Relaxed structures: YHf2Zr

The amount of W in YHf2Zr was varied, by putting it in place of one Hf atom (next to 6 Hf, 2 Y and 4 Zr) in cells of 32, 16 and 8 atoms. In each cell the atoms and the lattice relaxed.

YHf2Zr (Pmm2), relaxed in PBE (VASP):
{"group": "Pmm2", "cell": {"a": 3.293, "b": 5.192, "c": 5.748}, "sites": [["Hf", "1b", 0, 0.5, 0.3441], ["Hf", "1d", 0.5, 0.5, 0.8158], ["Y", "1a", 0, 0, 0.0041], ["Zr", "1c", 0.5, 0, 0.5027]]}

YHf2Zr (Pmm2), relaxed in TPSS (VASP):
{"group": "Pmm2", "cell": {"a": 3.27, "b": 5.163, "c": 5.707}, "sites": [["Hf", "1b", 0, 0.5, 0.3431], ["Hf", "1d", 0.5, 0.5, 0.8169], ["Y", "1a", 0, 0, 0.004], ["Zr", "1c", 0.5, 0, 0.5027]]}

W substituting for Hf (next to 6 Hf, 2 Y and 4 Zr) in YHf2Zr (Pmm2), 6.25% W, relaxed in r2SCAN (our DFT code):
{"group": "Imm2", "cell": {"a": 10.331, "b": 13.111, "c": 11.498}, "sites": [["Hf", "2a", 0, 0, 0.9232], ["Hf", "2b", 0, 0.5, 0.4183], ["Hf", "2b", 0, 0.5, 0.9171], ["Hf", "4d", 0, 0.1223, 0.6542], ["Hf", "4d", 0, 0.1288, 0.1571], ["Hf", "4d", 0, 0.2455, 0.4181], ["Hf", "4d", 0, 0.2489, 0.9224], ["Hf", "4d", 0, 0.3754, 0.1597], ["Hf", "4d", 0, 0.3777, 0.6586], ["W", "2a", 0, 0, 0.4417], ["Y", "4c", 0.239, 0, 0.2575], ["Y", "4c", 0.2486, 0, 0.7531], ["Y", "8e", 0.2471, 0.2489, 0.7496], ["Zr", "8e", 0.2477, 0.1215, 0.4999], ["Zr", "8e", 0.2486, 0.3748, 0.5017]]}

W substituting for Hf (next to 6 Hf, 2 Y and 4 Zr) in YHf2Zr (Pmm2), 6.25% W, relaxed in PBEsol (our DFT code):
{"group": "Imm2", "cell": {"a": 10.226, "b": 12.911, "c": 11.301}, "sites": [["Hf", "2a", 0, 0, 0.9229], ["Hf", "2b", 0, 0.5, 0.4189], ["Hf", "2b", 0, 0.5, 0.9178], ["Hf", "4d", 0, 0.1221, 0.6545], ["Hf", "4d", 0, 0.128, 0.1592], ["Hf", "4d", 0, 0.2458, 0.418], ["Hf", "4d", 0, 0.249, 0.9225], ["Hf", "4d", 0, 0.3751, 0.16], ["Hf", "4d", 0, 0.377, 0.6583], ["W", "2a", 0, 0, 0.4391], ["Y", "4c", 0.2412, 0, 0.2568], ["Y", "4c", 0.2495, 0, 0.7529], ["Y", "8e", 0.2473, 0.2492, 0.7497], ["Zr", "8e", 0.2476, 0.1216, 0.4997], ["Zr", "8e", 0.2491, 0.3749, 0.5016]]}

W substituting for Hf (next to 6 Hf, 2 Y and 4 Zr) in YHf2Zr (Pmm2), 12.5% W, relaxed in r2SCAN (our DFT code):
{"group": "Fmm2", "cell": {"a": 10.291, "b": 12.978, "c": 11.539}, "sites": [["Hf", "4a", 0, 0, 0.4151], ["Hf", "8c", 0, 0.119, 0.1584], ["Hf", "8c", 0, 0.1304, 0.6498], ["Hf", "8c", 0, 0.2436, 0.9175], ["W", "4a", 0, 0, 0.9411], ["Y", "8b", 0.25, 0.25, 0.2484], ["Y", "8d", 0.2335, 0, 0.7615], ["Zr", "16e", 0.2482, 0.1216, 0.0015]]}

W substituting for Hf (next to 6 Hf, 2 Y and 4 Zr) in YHf2Zr (Pmm2), 12.5% W, relaxed in PBEsol (our DFT code):
{"group": "Fmm2", "cell": {"a": 10.183, "b": 12.794, "c": 11.346}, "sites": [["Hf", "4a", 0, 0, 0.4151], ["Hf", "8c", 0, 0.1192, 0.159], ["Hf", "8c", 0, 0.1307, 0.6505], ["Hf", "8c", 0, 0.2435, 0.9169], ["W", "4a", 0, 0, 0.9405], ["Y", "8b", 0.25, 0.25, 0.2485], ["Y", "8d", 0.234, 0, 0.761], ["Zr", "16e", 0.2483, 0.1216, 0.0015]]}

W substituting for Hf (next to 6 Hf, 2 Y and 4 Zr) in YHf2Zr (Pmm2), 25% W, relaxed in r2SCAN (our DFT code):
8
Lattice="0 -5.1553 -3.1379 0 5.1553 -3.1379 5.8389 0 3.1379" pbc="T T T"
Zr 2.85 0 -4.707
Hf 1.262 -2.578 -1.663
Zr 2.85 0 -1.569
Hf 1.262 2.578 -1.475
Hf 4.038 -2.578 0
Y 5.663 0.237 0
W 3.66 2.578 0
Y 5.663 4.918 0

W substituting for Hf (next to 6 Hf, 2 Y and 4 Zr) in YHf2Zr (Pmm2), 25% W, relaxed in PBEsol (our DFT code):
8
Lattice="0 -5.1085 -3.0954 0 5.1085 -3.0954 5.7382 0 3.0954" pbc="T T T"
Zr 2.797 0 -4.643
Hf 1.24 -2.554 -1.632
Zr 2.797 0 -1.548
Hf 1.24 2.554 -1.463
Hf 3.978 -2.554 0
Y 5.56 0.235 0
W 3.607 2.554 0
Y 5.56 4.873 0

W substituting for Hf (next to 6 Hf, 2 Y and 4 Zr) in YHf2Zr (Pmm2), 25% W, relaxed in PBE (VASP):
8
Lattice="0 -5.1598 -3.1633 0 5.1598 -3.1633 5.7938 0 3.1633" pbc="T T T"
Zr 2.853 0 -4.745
Hf 1.221 -2.58 -1.675
Zr 2.853 0 -1.582
Hf 1.221 2.58 -1.488
Hf 3.981 -2.58 0
Y 5.646 0.209 0
W 3.617 2.58 0
Y 5.646 4.951 0

W substituting for Hf (next to 6 Hf, 2 Y and 4 Zr) in YHf2Zr (Pmm2), 25% W, relaxed in TPSS (VASP):
8
Lattice="0 -5.1329 -3.1282 0 5.1329 -3.1282 5.7552 0 3.1282" pbc="T T T"
Zr 2.818 0 -4.692
Hf 1.22 -2.566 -1.652
Zr 2.818 0 -1.564
Hf 1.22 2.566 -1.476
Hf 3.966 -2.566 0
Y 5.597 0.211 0
W 3.621 2.566 0
Y 5.597 4.921 0
